Li2AlGaI8 (I-42m)

Li2AlGaI8 was modelled from LiGaI4 (P-4m2; itself made from HgI2 by substitution) by replacing 50% of the Ga by Al in an ordered pattern.

How was it computed?
The geometry is from PBE+D3(BJ) (GPAW, 350 eV cutoff) under symmetry constraints. Single-point runs followed with the hybrid HSE06+D3(BJ) (VASP). Values from rev-vdW-DF2 (VASP) follow a separate relaxation.

Computing times, on virtual CPUs of a shared server
Method | k-points | One run
PBE+D3(BJ) (GPAW) | 4×4×4 | 1.8 min on 2 CPUs
rev-vdW-DF2 (VASP) | 4×4×4 | not given
r2SCAN+D3(BJ) (VASP) | 4×4×4 | not given
HSE06+D3(BJ) (VASP) | 3×3×3 | not given
One run is the wall time to compute the 12-atom cell from scratch, at fixed geometry with those k-points, plus any analysis of its bands, orbitals and charges, which differs between methods.

Spin-orbit coupling is left out of the properties listed below, though the crystal holds I. The formation energy's elemental references include the I2 molecule.

Where are the atoms?
The crystal is tetragonal (I-42m). Its primitive cell in fractional coordinates:
a, b, c = 6.187, 6.187, 11.469 Å; α, β, γ = 105.65°, 105.65°, 90°
Li 0.25 0.25 0.5
Li 0.75 0.75 0.5
Al 0 0.5 0
Ga 0.5 0 0
I 0.8303 0.8155 0.1458
I 0.3155 0.3303 0.1458
I 0.0791 0.0727 0.6518
I 0.5727 0.5791 0.6518
I 0.4273 0.9273 0.3482
I 0.9209 0.4209 0.3482
I 0.6845 0.1845 0.8542
I 0.1697 0.6697 0.8542

Li has 4 I at 2.72 Å; Al has 4 I at 2.63 Å; Ga has 4 I at 2.73 Å.

What does the calculation predict?
Property | PBE+D3(BJ) | HSE06+D3(BJ) | rev-vdW-DF2
Band gap (eV) | 0.00 | 0.34 | 0.00
Formation energy (eV/atom) | −0.869 | n/a | −0.876
Volume per atom (Å³) | 33.82 | n/a | 34.79

It has no band gap in PBE+D3(BJ).

What is known of its stability?
At 0 K, PBE+D3(BJ) finds it unstable, with imaginary vibration at the zone centre (down to 29i cm⁻¹).